Relaxed structures from a DFT study of Li on W's site in WSe2 (P63/mmc)

They can include metastable forms and reference structures, such as a clean host or a free molecule. Learned potentials proposed many of the starting structures, and made any amorphous part.

A periodic cell (LiSe36W17, charge -3), relaxed in r2SCAN+rVV10:
54
Lattice="9.9001 0 0 4.95 8.5737 0 0 0 13.1509" pbc="T T T"
Se 1.7 0.909 1.636
Se 4.936 0.949 1.616
Se 8.198 0.921 1.647
Se 3.301 3.821 1.631
Se 6.626 3.815 1.639
Se 9.889 3.861 1.643
Se 8.287 6.676 1.571
Se 11.53 6.657 1.589
Se 4.961 6.718 1.656
W 3.329 1.913 3.281
W 6.537 1.894 3.284
Li 9.906 1.913 3.298
W 4.958 4.777 3.284
W 11.558 4.808 3.283
W 8.255 4.857 3.282
W 6.715 7.578 3.282
W 9.89 7.592 3.282
W 13.114 7.572 3.284
Se 1.7 0.907 4.925
Se 4.935 0.946 4.949
Se 8.194 0.915 4.926
Se 3.299 3.821 4.935
Se 6.627 3.814 4.925
Se 9.89 3.862 4.928
Se 4.963 6.718 4.912
Se 8.287 6.677 4.992
Se 11.53 6.655 4.976
Se 3.296 1.904 8.189
Se 6.601 1.901 8.189
Se 9.899 1.905 8.194
Se 4.949 4.764 8.198
Se 8.252 4.761 8.189
Se 11.545 4.759 8.186
Se 6.598 7.622 8.191
Se 9.899 7.624 8.201
Se 13.196 7.624 8.188
W 1.659 0.954 9.86
W 4.953 0.968 9.862
W 8.25 0.954 9.86
W 3.298 3.811 9.86
W 6.609 3.81 9.86
W 9.905 3.82 9.86
W 4.954 6.679 9.86
W 8.248 6.669 9.86
W 11.562 6.665 9.86
Se 3.294 1.902 11.534
Se 6.602 1.9 11.533
Se 9.899 1.904 11.526
Se 4.95 4.761 11.522
Se 8.249 4.76 11.53
Se 11.547 4.759 11.532
Se 6.6 7.624 11.532
Se 9.902 7.619 11.521
Se 13.197 7.624 11.532

A periodic cell (LiSe36W17, charge -3, atomic moments summing to 1.7 μB), relaxed in r2SCAN+rVV10:
54
Lattice="9.9001 0 0 4.95 8.5737 0 0 0 13.1509" pbc="T T T"
Se 1.702 0.912 1.628
Se 4.971 0.938 1.569
Se 6.612 3.809 1.643
Se 9.893 3.89 1.623
Se 4.953 6.676 1.644
Se 8.274 6.688 1.595
Se 11.546 6.707 1.577
Se 8.241 0.95 1.651
Se 3.247 3.78 1.671
W 3.377 1.812 3.286
W 6.531 1.875 3.281
Li 9.948 1.946 3.29
W 4.936 4.753 3.284
W 8.237 4.841 3.284
W 11.506 4.875 3.282
W 6.654 7.567 3.284
W 9.915 7.636 3.284
W 13.149 7.575 3.288
Se 1.706 0.912 4.941
Se 8.241 0.944 4.922
Se 3.245 3.783 4.896
Se 6.613 3.808 4.921
Se 9.891 3.888 4.946
Se 4.954 6.675 4.929
Se 4.976 0.935 4.998
Se 8.275 6.687 4.973
Se 11.544 6.7 4.991
Se 3.296 1.902 8.189
Se 6.601 1.9 8.189
Se 9.899 1.905 8.193
Se 4.947 4.762 8.196
Se 8.249 4.76 8.19
Se 11.544 4.76 8.188
Se 6.596 7.621 8.19
Se 9.898 7.623 8.198
Se 13.197 7.626 8.186
W 1.657 0.953 9.858
W 4.954 0.964 9.861
W 8.252 0.955 9.859
W 3.3 3.811 9.859
W 6.606 3.809 9.859
W 9.903 3.819 9.861
W 4.951 6.676 9.86
W 8.247 6.669 9.86
W 11.561 6.669 9.858
Se 3.294 1.9 11.532
Se 6.604 1.899 11.534
Se 9.899 1.904 11.526
Se 4.948 4.76 11.523
Se 8.247 4.76 11.528
Se 11.547 4.761 11.529
Se 6.597 7.622 11.53
Se 9.9 7.618 11.521
Se 13.197 7.624 11.53

A periodic cell (LiSe36W17, charge -1), relaxed in r2SCAN+rVV10:
54
Lattice="9.9001 0 0 4.95 8.5737 0 0 0 13.1509" pbc="T T T"
Se 1.73 0.863 1.609
Se 4.979 0.942 1.596
Se 8.266 0.959 1.632
Se 6.595 3.808 1.625
Se 9.867 3.931 1.61
Se 4.946 6.657 1.62
Se 8.278 6.685 1.551
Se 11.554 6.705 1.594
Se 3.215 3.763 1.665
W 3.334 1.79 3.279
W 6.578 1.892 3.273
Li 9.994 1.964 3.27
W 4.917 4.739 3.276
W 8.182 4.872 3.278
W 11.467 4.853 3.277
W 6.656 7.502 3.273
W 9.903 7.624 3.275
W 13.186 7.6 3.272
Se 1.733 0.861 4.945
Se 8.28 0.963 4.899
Se 3.217 3.764 4.889
Se 6.595 3.806 4.927
Se 9.867 3.937 4.948
Se 4.946 6.66 4.928
Se 4.985 0.94 4.957
Se 8.276 6.687 5.001
Se 11.557 6.706 4.955
Se 3.296 1.901 8.182
Se 6.599 1.901 8.182
Se 9.899 1.903 8.184
Se 4.944 4.759 8.188
Se 8.247 4.759 8.183
Se 11.545 4.76 8.181
Se 6.596 7.619 8.185
Se 9.899 7.621 8.189
Se 13.197 7.622 8.181
W 1.655 0.954 9.847
W 4.954 0.961 9.847
W 8.254 0.956 9.847
W 3.299 3.81 9.847
W 6.604 3.811 9.847
W 9.903 3.816 9.846
W 4.952 6.673 9.847
W 8.25 6.669 9.847
W 11.559 6.669 9.846
Se 3.295 1.9 11.513
Se 6.601 1.9 11.512
Se 9.898 1.903 11.51
Se 4.944 4.758 11.506
Se 8.248 4.759 11.508
Se 11.546 4.76 11.511
Se 6.596 7.619 11.511
Se 9.9 7.618 11.504
Se 13.197 7.621 11.511

A periodic cell (LiSe36W17, charge -1, atomic moments summing to 1.7 μB), relaxed in r2SCAN+rVV10:
54
Lattice="9.9001 0 0 4.95 8.5737 0 0 0 13.1509" pbc="T T T"
Se 1.71 0.904 1.618
Se 4.975 0.95 1.619
Se 8.23 0.923 1.633
Se 3.275 3.804 1.645
Se 9.873 3.885 1.63
Se 4.961 6.681 1.635
Se 8.271 6.69 1.587
Se 11.534 6.67 1.603
Se 6.625 3.8 1.651
W 3.317 1.865 3.271
W 6.569 1.883 3.308
Li 9.938 1.935 3.289
W 4.946 4.759 3.284
W 8.258 4.84 3.285
W 11.521 4.812 3.293
W 6.665 7.584 3.286
W 9.9 7.62 3.284
W 13.158 7.596 3.264
Se 1.688 0.894 4.938
Se 8.214 0.939 4.941
Se 3.276 3.797 4.92
Se 6.62 3.816 4.936
Se 9.893 3.896 4.95
Se 4.95 6.691 4.92
Se 4.935 0.945 4.955
Se 8.276 6.683 4.981
Se 11.553 6.696 4.96
Se 3.297 1.903 8.196
Se 6.599 1.901 8.193
Se 9.898 1.903 8.196
Se 4.946 4.762 8.2
Se 8.25 4.761 8.195
Se 11.546 4.761 8.194
Se 6.597 7.62 8.197
Se 9.899 7.621 8.201
Se 13.198 7.621 8.196
W 1.655 0.956 9.86
W 4.954 0.962 9.859
W 8.253 0.956 9.859
W 3.301 3.812 9.859
W 6.606 3.812 9.857
W 9.904 3.817 9.859
W 4.953 6.675 9.861
W 8.251 6.671 9.859
W 11.559 6.67 9.859
Se 3.296 1.902 11.526
Se 6.6 1.902 11.523
Se 9.898 1.904 11.522
Se 4.948 4.759 11.519
Se 8.248 4.76 11.521
Se 11.547 4.761 11.523
Se 6.598 7.622 11.524
Se 9.899 7.62 11.518
Se 13.196 7.622 11.525

A periodic cell (LiSe36W17, charge +1), relaxed in r2SCAN+rVV10:
54
Lattice="9.9001 0 0 4.95 8.5737 0 0 0 13.1509" pbc="T T T"
Se 1.748 0.898 1.602
Se 5.024 0.952 1.613
Se 9.846 3.904 1.627
Se 4.979 6.665 1.623
Se 8.276 6.714 1.564
Se 11.531 6.664 1.599
Se 8.304 0.927 1.653
Se 3.251 3.789 1.656
Se 6.625 3.792 1.659
W 13.176 7.612 3.228
W 3.329 1.827 3.253
W 6.589 1.88 3.348
Li 10.016 1.989 3.282
W 4.943 4.752 3.287
W 11.5 4.833 3.314
W 8.234 4.877 3.275
W 6.684 7.546 3.303
W 9.915 7.633 3.287
Se 1.683 0.863 4.939
Se 8.259 0.999 4.925
Se 3.253 3.779 4.913
Se 4.944 6.685 4.919
Se 4.928 0.943 4.972
Se 6.621 3.833 4.951
Se 9.906 3.936 4.973
Se 8.299 6.676 5.011
Se 11.582 6.734 4.963
Se 3.311 1.909 8.203
Se 6.613 1.905 8.197
Se 9.91 1.909 8.201
Se 4.956 4.768 8.204
Se 8.261 4.767 8.203
Se 11.559 4.768 8.2
Se 6.608 7.624 8.203
Se 9.911 7.627 8.207
Se 13.212 7.628 8.203
W 1.665 0.964 9.864
W 4.968 0.966 9.863
W 8.265 0.962 9.863
W 3.311 3.818 9.864
W 6.615 3.818 9.858
W 9.916 3.821 9.862
W 4.963 6.68 9.867
W 8.262 6.676 9.863
W 11.569 6.679 9.864
Se 3.309 1.909 11.527
Se 6.614 1.912 11.522
Se 9.909 1.912 11.524
Se 4.958 4.765 11.522
Se 8.257 4.768 11.522
Se 11.559 4.77 11.523
Se 6.61 7.628 11.522
Se 9.91 7.627 11.519
Se 13.207 7.631 11.529

A periodic cell (LiSe36W17, charge +1, atomic moments summing to 1.5 μB), relaxed in r2SCAN+rVV10:
54
Lattice="9.9001 0 0 4.95 8.5737 0 0 0 13.1509" pbc="T T T"
Se 8.284 6.69 1.544
Se 1.712 0.848 1.624
Se 4.97 0.941 1.603
Se 6.608 3.814 1.629
Se 9.853 3.937 1.617
Se 4.95 6.656 1.623
Se 11.546 6.703 1.601
Se 8.293 0.97 1.675
Se 3.236 3.775 1.661
W 3.319 1.82 3.287
W 6.579 1.903 3.284
Li 9.998 1.994 3.293
W 4.931 4.743 3.283
W 11.481 4.831 3.283
W 8.195 4.89 3.289
W 6.669 7.502 3.277
W 9.898 7.627 3.284
W 13.19 7.589 3.284
Se 1.715 0.853 4.94
Se 8.293 0.963 4.896
Se 3.236 3.779 4.907
Se 6.606 3.812 4.94
Se 4.953 6.656 4.941
Se 4.974 0.94 4.966
Se 9.848 3.945 4.959
Se 8.278 6.701 5.023
Se 11.545 6.702 4.965
Se 3.296 1.899 8.2
Se 6.598 1.9 8.201
Se 9.899 1.902 8.2
Se 4.945 4.758 8.204
Se 8.246 4.76 8.2
Se 11.545 4.758 8.198
Se 6.596 7.617 8.201
Se 9.897 7.62 8.206
Se 13.199 7.62 8.199
W 1.653 0.955 9.86
W 4.953 0.96 9.861
W 8.256 0.957 9.859
W 3.3 3.812 9.859
W 6.604 3.813 9.859
W 9.903 3.816 9.858
W 4.954 6.673 9.861
W 8.251 6.67 9.86
W 11.556 6.67 9.858
Se 3.293 1.901 11.521
Se 6.6 1.903 11.52
Se 9.897 1.905 11.519
Se 4.943 4.759 11.516
Se 8.246 4.761 11.518
Se 11.544 4.761 11.519
Se 6.596 7.619 11.52
Se 9.899 7.618 11.514
Se 13.195 7.62 11.518

A periodic cell (LiSe36W17, charge -2, atomic moments summing to 0.8 μB), relaxed in r2SCAN+rVV10:
54
Lattice="9.9001 0 0 4.95 8.5737 0 0 0 13.1509" pbc="T T T"
Se 1.726 0.888 1.622
Se 4.964 0.944 1.604
Se 8.228 0.942 1.647
Se 6.607 3.815 1.635
Se 9.886 3.888 1.633
Se 4.953 6.7 1.647
Se 8.283 6.674 1.579
Se 11.539 6.687 1.59
Se 3.259 3.793 1.658
W 3.348 1.847 3.284
W 6.555 1.9 3.284
Li 9.954 1.931 3.294
W 4.937 4.764 3.284
W 8.221 4.84 3.287
W 11.509 4.844 3.283
W 6.686 7.557 3.281
W 9.904 7.615 3.284
W 13.139 7.594 3.284
Se 1.728 0.888 4.943
Se 8.225 0.937 4.928
Se 3.258 3.795 4.91
Se 6.605 3.815 4.934
Se 9.885 3.892 4.941
Se 4.954 6.701 4.92
Se 4.966 0.942 4.964
Se 8.282 6.676 4.988
Se 11.54 6.685 4.977
Se 3.296 1.903 8.193
Se 6.599 1.902 8.193
Se 9.898 1.903 8.194
Se 4.946 4.762 8.199
Se 8.249 4.76 8.193
Se 11.545 4.76 8.191
Se 6.597 7.622 8.195
Se 9.898 7.623 8.2
Se 13.196 7.624 8.191
W 1.656 0.955 9.859
W 4.954 0.963 9.86
W 8.252 0.956 9.859
W 3.3 3.812 9.859
W 6.606 3.812 9.86
W 9.904 3.817 9.859
W 4.952 6.676 9.859
W 8.25 6.67 9.859
W 11.559 6.669 9.858
Se 3.295 1.901 11.528
Se 6.601 1.9 11.528
Se 9.898 1.904 11.524
Se 4.947 4.761 11.519
Se 8.249 4.76 11.524
Se 11.547 4.76 11.525
Se 6.598 7.622 11.526
Se 9.901 7.619 11.519
Se 13.196 7.623 11.526

A periodic cell (LiSe36W17, charge -2, atomic moments summing to 2.5 μB), relaxed in r2SCAN+rVV10:
54
Lattice="9.9001 0 0 4.95 8.5737 0 0 0 13.1509" pbc="T T T"
Se 1.694 0.916 1.614
Se 4.966 0.943 1.601
Se 8.236 0.942 1.626
Se 6.617 3.807 1.647
Se 9.887 3.873 1.617
Se 4.954 6.684 1.647
Se 8.269 6.684 1.598
Se 11.543 6.687 1.598
Se 3.271 3.798 1.651
W 3.337 1.85 3.282
W 6.557 1.873 3.288
Li 9.934 1.934 3.291
W 4.94 4.755 3.284
W 8.261 4.826 3.284
W 11.52 4.826 3.286
W 6.658 7.598 3.285
W 9.906 7.624 3.284
W 13.148 7.599 3.282
Se 8.23 0.944 4.947
Se 3.272 3.796 4.917
Se 6.617 3.81 4.923
Se 4.953 6.685 4.921
Se 1.691 0.912 4.952
Se 4.959 0.941 4.968
Se 9.892 3.876 4.956
Se 8.271 6.681 4.97
Se 11.546 6.691 4.97
Se 3.297 1.902 8.193
Se 6.601 1.9 8.191
Se 9.899 1.904 8.194
Se 4.947 4.762 8.197
Se 8.25 4.76 8.192
Se 11.546 4.76 8.191
Se 6.596 7.621 8.194
Se 9.897 7.621 8.2
Se 13.199 7.624 8.191
W 1.656 0.955 9.859
W 4.955 0.962 9.86
W 8.253 0.956 9.859
W 3.301 3.812 9.859
W 6.605 3.811 9.858
W 9.904 3.817 9.859
W 4.952 6.675 9.861
W 8.249 6.67 9.859
W 11.559 6.67 9.858
Se 3.295 1.902 11.528
Se 6.602 1.901 11.528
Se 9.899 1.904 11.524
Se 4.948 4.76 11.521
Se 8.248 4.759 11.524
Se 11.547 4.761 11.525
Se 6.598 7.622 11.527
Se 9.899 7.619 11.518
Se 13.197 7.624 11.527

A periodic cell (LiSe36W17, atomic moments summing to 0.8 μB), relaxed in r2SCAN+rVV10:
54
Lattice="9.9001 0 0 4.95 8.5737 0 0 0 13.1509" pbc="T T T"
Se 8.271 6.701 1.538
Se 1.735 0.865 1.604
Se 4.999 0.94 1.592
Se 6.601 3.794 1.634
Se 9.84 3.929 1.611
Se 4.954 6.65 1.612
Se 11.534 6.685 1.586
Se 8.299 0.947 1.66
Se 3.218 3.769 1.656
W 13.182 7.592 3.246
W 3.33 1.794 3.257
W 6.574 1.89 3.303
Li 10.019 1.99 3.269
W 4.924 4.74 3.274
W 11.468 4.848 3.288
W 8.19 4.89 3.27
W 6.67 7.498 3.281
W 9.9 7.625 3.275
Se 1.704 0.844 4.93
Se 8.28 0.986 4.883
Se 3.221 3.761 4.89
Se 6.599 3.816 4.934
Se 4.936 6.661 4.919
Se 4.95 0.934 4.963
Se 9.873 3.941 4.95
Se 8.284 6.677 5.012
Se 11.562 6.72 4.957
Se 3.297 1.901 8.184
Se 6.6 1.9 8.182
Se 9.899 1.903 8.183
Se 4.942 4.758 8.186
Se 8.246 4.759 8.186
Se 11.546 4.761 8.183
Se 6.595 7.617 8.187
Se 9.899 7.62 8.19
Se 13.199 7.62 8.185
W 1.652 0.954 9.848
W 4.953 0.958 9.848
W 8.254 0.955 9.848
W 3.298 3.809 9.848
W 6.6 3.81 9.846
W 9.902 3.813 9.847
W 4.949 6.669 9.849
W 8.249 6.669 9.848
W 11.556 6.669 9.848
Se 3.297 1.9 11.514
Se 6.6 1.902 11.51
Se 9.899 1.904 11.512
Se 4.944 4.756 11.51
Se 8.245 4.759 11.508
Se 11.547 4.76 11.511
Se 6.596 7.617 11.509
Se 9.9 7.619 11.506
Se 13.197 7.621 11.513

A periodic cell (LiSe36W17, atomic moments summing to 2.4 μB), relaxed in r2SCAN+rVV10:
54
Lattice="9.9001 0 0 4.95 8.5737 0 0 0 13.1509" pbc="T T T"
Se 1.69 0.878 1.622
Se 4.948 0.939 1.596
Se 3.269 3.796 1.635
Se 6.616 3.809 1.627
Se 9.87 3.899 1.617
Se 4.952 6.669 1.624
Se 8.276 6.685 1.573
Se 11.534 6.684 1.584
Se 8.243 0.937 1.657
W 3.312 1.866 3.276
W 6.559 1.893 3.274
Li 9.981 1.974 3.274
W 4.941 4.75 3.275
W 8.248 4.843 3.277
W 11.52 4.811 3.274
W 6.66 7.562 3.273
W 9.902 7.62 3.274
W 13.162 7.57 3.275
Se 1.693 0.879 4.927
Se 8.247 0.934 4.891
Se 3.27 3.796 4.915
Se 6.615 3.807 4.924
Se 9.869 3.899 4.936
Se 4.954 6.669 4.925
Se 4.952 0.938 4.953
Se 8.275 6.688 4.976
Se 11.534 6.682 4.964
Se 3.296 1.901 8.186
Se 6.599 1.9 8.186
Se 9.898 1.902 8.186
Se 4.947 4.759 8.188
Se 8.247 4.76 8.185
Se 11.546 4.759 8.184
Se 6.597 7.617 8.187
Se 9.898 7.619 8.19
Se 13.198 7.619 8.185
W 1.654 0.955 9.848
W 4.954 0.958 9.848
W 8.255 0.956 9.847
W 3.301 3.812 9.847
W 6.605 3.812 9.847
W 9.903 3.814 9.846
W 4.954 6.672 9.848
W 8.251 6.67 9.847
W 11.556 6.669 9.847
Se 3.295 1.901 11.51
Se 6.599 1.901 11.509
Se 9.898 1.903 11.508
Se 4.946 4.759 11.506
Se 8.247 4.76 11.508
Se 11.546 4.76 11.508
Se 6.597 7.618 11.509
Se 9.898 7.618 11.504
Se 13.197 7.619 11.508

A periodic cell (LiSe36W17, charge -5), relaxed in r2SCAN+rVV10:
54
Lattice="9.9001 0 0 4.95 8.5737 0 0 0 13.1509" pbc="T T T"
Se 1.68 0.925 1.634
Se 4.962 0.932 1.55
Se 8.218 0.934 1.624
Se 6.614 3.808 1.63
Se 9.896 3.882 1.616
Se 4.958 6.674 1.642
Se 8.268 6.689 1.591
Se 11.545 6.702 1.564
Se 3.261 3.786 1.652
W 3.386 1.825 3.277
W 6.506 1.871 3.27
Li 9.906 1.925 3.276
W 4.942 4.752 3.276
W 8.254 4.841 3.269
W 11.524 4.871 3.274
W 13.14 7.55 3.283
W 6.656 7.577 3.284
W 9.911 7.632 3.276
Se 1.689 0.921 4.928
Se 8.229 0.932 4.922
Se 3.261 3.788 4.898
Se 6.621 3.807 4.905
Se 9.894 3.856 4.921
Se 4.955 6.665 4.928
Se 4.97 0.932 4.999
Se 8.271 6.683 4.962
Se 11.54 6.692 4.992
Se 3.296 1.903 8.167
Se 6.606 1.893 8.164
Se 9.904 1.91 8.186
Se 4.953 4.764 8.171
Se 8.243 4.761 8.168
Se 11.549 4.759 8.167
Se 6.594 7.61 8.167
Se 9.903 7.622 8.183
Se 13.195 7.628 8.159
W 1.67 0.939 9.843
W 4.954 0.973 9.846
W 8.246 0.951 9.846
W 3.303 3.811 9.846
W 6.604 3.798 9.845
W 9.9 3.838 9.85
W 4.945 6.677 9.847
W 8.242 6.665 9.847
W 11.567 6.661 9.846
Se 3.296 1.902 11.526
Se 6.606 1.895 11.534
Se 9.906 1.906 11.506
Se 4.954 4.763 11.52
Se 8.237 4.761 11.524
Se 11.551 4.76 11.524
Se 6.597 7.617 11.526
Se 9.904 7.623 11.51
Se 13.194 7.629 11.526

A periodic cell (LiSe36W17, charge -4, atomic moments summing to 0.8 μB), relaxed in r2SCAN+rVV10:
54
Lattice="9.9001 0 0 4.95 8.5737 0 0 0 13.1509" pbc="T T T"
Se 4.962 0.94 1.595
Se 8.226 0.932 1.644
Se 6.622 3.817 1.637
Se 9.906 3.868 1.629
Se 8.291 6.678 1.59
Se 11.546 6.676 1.58
Se 1.693 0.923 1.661
Se 3.293 3.802 1.651
Se 4.973 6.704 1.667
W 3.371 1.871 3.294
W 6.539 1.891 3.281
Li 9.917 1.949 3.286
W 4.958 4.765 3.29
W 8.257 4.84 3.282
W 11.552 4.84 3.286
W 6.711 7.578 3.298
W 9.914 7.603 3.289
W 13.124 7.564 3.292
Se 1.717 0.912 4.946
Se 8.239 0.929 4.916
Se 3.29 3.806 4.929
Se 6.63 3.812 4.926
Se 9.905 3.848 4.93
Se 4.969 6.698 4.925
Se 4.975 0.937 4.981
Se 8.298 6.666 4.988
Se 11.544 6.669 4.997
Se 3.296 1.903 8.181
Se 6.603 1.898 8.181
Se 9.9 1.907 8.191
Se 4.949 4.765 8.188
Se 8.249 4.76 8.183
Se 11.546 4.76 8.18
Se 6.597 7.618 8.182
Se 9.901 7.624 8.195
Se 13.196 7.627 8.178
W 1.663 0.949 9.854
W 4.953 0.97 9.858
W 8.25 0.954 9.857
W 3.299 3.811 9.857
W 6.606 3.805 9.855
W 9.903 3.826 9.859
W 4.951 6.679 9.857
W 8.245 6.668 9.856
W 11.564 6.663 9.857
Se 3.294 1.902 11.534
Se 6.604 1.898 11.536
Se 9.902 1.904 11.522
Se 4.95 4.762 11.524
Se 8.244 4.761 11.53
Se 11.548 4.76 11.532
Se 6.599 7.622 11.532
Se 9.902 7.62 11.519
Se 13.197 7.627 11.532

A periodic cell (LiSe36W17, charge -1), relaxed in r2SCAN+rVV10:
54
Lattice="9.9001 0 0 4.95 8.5737 0 0 0 13.1509" pbc="T T T"
Se 1.635 0.954 1.613
Se 4.896 1.022 1.596
Se 6.518 3.882 1.631
Se 9.788 4.027 1.601
Se 4.859 6.736 1.626
Se 8.186 6.774 1.552
Se 11.471 6.791 1.595
Se 8.198 1.041 1.655
Se 3.133 3.843 1.663
W 3.245 1.863 3.276
W 6.498 1.962 3.279
Li 9.814 2.146 3.302
W 4.838 4.818 3.277
W 11.386 4.94 3.273
W 8.108 4.965 3.276
W 6.569 7.588 3.279
W 9.817 7.708 3.277
W 13.1 7.678 3.281
Se 1.639 0.95 4.945
Se 8.179 1.027 4.926
Se 3.131 3.842 4.887
Se 6.518 3.882 4.922
Se 9.788 4.011 4.941
Se 4.859 6.733 4.932
Se 4.894 1.022 4.959
Se 8.188 6.77 5.003
Se 11.469 6.783 4.959
Se 3.302 1.909 8.186
Se 6.604 1.909 8.186
Se 9.905 1.911 8.186
Se 4.95 4.765 8.19
Se 8.251 4.767 8.188
Se 11.552 4.768 8.186
Se 6.601 7.626 8.189
Se 9.904 7.629 8.193
Se 13.203 7.629 8.187
W 1.659 0.961 9.852
W 4.958 0.967 9.853
W 8.258 0.963 9.852
W 3.303 3.816 9.852
W 6.607 3.816 9.853
W 9.907 3.822 9.851
W 4.956 6.678 9.852
W 8.254 6.676 9.852
W 11.561 6.676 9.851
Se 3.301 1.908 11.519
Se 6.606 1.908 11.519
Se 9.905 1.911 11.517
Se 4.95 4.765 11.514
Se 8.252 4.767 11.513
Se 11.553 4.768 11.516
Se 6.601 7.626 11.516
Se 9.905 7.626 11.512
Se 13.203 7.628 11.517

A periodic cell (LiSe76W37, charge -3, atomic moments summing to 1.7 μB), relaxed in r2SCAN+rVV10:
114
Lattice="-11.5501 -8.5737 0 -13.2001 5.7158 0 -6.6001 0 -13.1509" pbc="T T T"
Se -26.348 -1.94 -11.551
Se -16.506 -1.84 -11.555
Se -16.435 -7.66 -11.522
Se -24.728 -4.779 -11.528
Se -21.427 -4.784 -11.513
Se -14.918 -4.8 -11.478
Se -18.15 -4.681 -11.52
Se -23.081 -1.914 -11.525
Se -19.805 -1.86 -11.532
Se -13.23 -1.928 -11.527
Se -9.945 -1.932 -11.535
Se -24.781 0.934 -11.527
Se -11.583 0.928 -11.534
Se -8.289 0.923 -11.504
Se -21.469 0.97 -11.528
Se -18.164 0.985 -11.524
Se -14.854 0.956 -11.532
Se -19.812 3.84 -11.511
Se -16.471 3.794 -11.538
W -14.77 -6.77 -9.863
Li -18.117 -6.645 -9.858
W -26.373 -3.825 -9.863
W -23.084 -3.825 -9.864
W -13.227 -3.829 -9.863
W -19.821 -3.743 -9.864
W -16.549 -3.683 -9.863
W -24.736 -0.973 -9.863
W -11.585 -0.975 -9.863
W -8.319 -0.988 -9.863
W -21.45 -0.925 -9.863
W -18.147 -0.918 -9.863
W -14.863 -0.939 -9.863
W -23.139 1.891 -9.863
W -19.821 1.929 -9.863
W -16.489 1.909 -9.863
W -13.211 1.889 -9.863
W -9.95 1.866 -9.863
W -18.103 4.708 -9.863
Se -16.432 -7.661 -8.203
Se -21.427 -4.783 -8.214
Se -14.918 -4.8 -8.248
Se -11.58 -4.782 -8.199
Se -18.149 -4.681 -8.208
Se -26.347 -1.94 -8.175
Se -23.081 -1.914 -8.202
Se -19.805 -1.861 -8.196
Se -13.23 -1.928 -8.199
Se -9.945 -1.932 -8.191
Se -16.507 -1.841 -8.171
Se -11.583 0.928 -8.192
Se -8.29 0.924 -8.22
Se -21.468 0.97 -8.198
Se -18.164 0.985 -8.202
Se -14.854 0.955 -8.194
Se -19.811 3.84 -8.215
Se -16.471 3.795 -8.187
Se -13.178 3.795 -8.199
Se -18.148 -6.668 -4.962
Se -14.849 -6.669 -4.958
Se -23.1 -3.809 -4.951
Se -19.801 -3.81 -4.957
Se -16.499 -3.812 -4.959
Se -13.2 -3.813 -4.952
Se -21.452 -0.954 -4.95
Se -18.151 -0.953 -4.953
Se -14.848 -0.952 -4.951
Se -11.55 -0.954 -4.953
Se -8.25 -0.951 -4.959
Se -4.949 -0.951 -4.959
Se -19.801 1.906 -4.953
Se -16.5 1.907 -4.952
Se -13.2 1.908 -4.952
Se -9.898 1.907 -4.959
Se -14.85 4.766 -4.95
Se -11.549 -6.668 -4.946
Se -9.901 -3.812 -4.949
W -13.201 -7.619 -3.283
W -21.451 -4.762 -3.286
W -18.149 -4.762 -3.294
W -14.85 -4.764 -3.288
W -11.55 -4.762 -3.281
W -8.25 -4.765 -3.287
W -23.098 -1.906 -3.281
W -19.802 -1.906 -3.287
W -16.499 -1.908 -3.29
W -13.199 -1.908 -3.286
W -9.898 -1.905 -3.288
W -6.599 -1.903 -3.289
W -18.15 0.954 -3.288
W -14.849 0.954 -3.287
W -11.548 0.954 -3.29
W -8.249 0.953 -3.295
W -4.947 0.953 -3.292
W -16.5 3.813 -3.287
W -13.198 3.813 -3.286
Se -14.85 -6.669 -1.619
Se -11.549 -6.668 -1.613
Se -23.099 -3.809 -1.615
Se -19.799 -3.812 -1.624
Se -16.5 -3.812 -1.624
Se -13.2 -3.812 -1.616
Se -9.9 -3.81 -1.617
Se -6.601 -3.81 -1.622
Se -21.45 -0.953 -1.615
Se -18.149 -0.953 -1.625
Se -14.85 -0.953 -1.624
Se -11.549 -0.952 -1.623
Se -8.248 -0.95 -1.626
Se -4.95 -0.95 -1.623
Se -16.499 1.907 -1.623
Se -13.198 1.907 -1.621
Se -9.898 1.905 -1.626
Se -6.599 1.906 -1.629
Se -14.85 4.766 -1.617
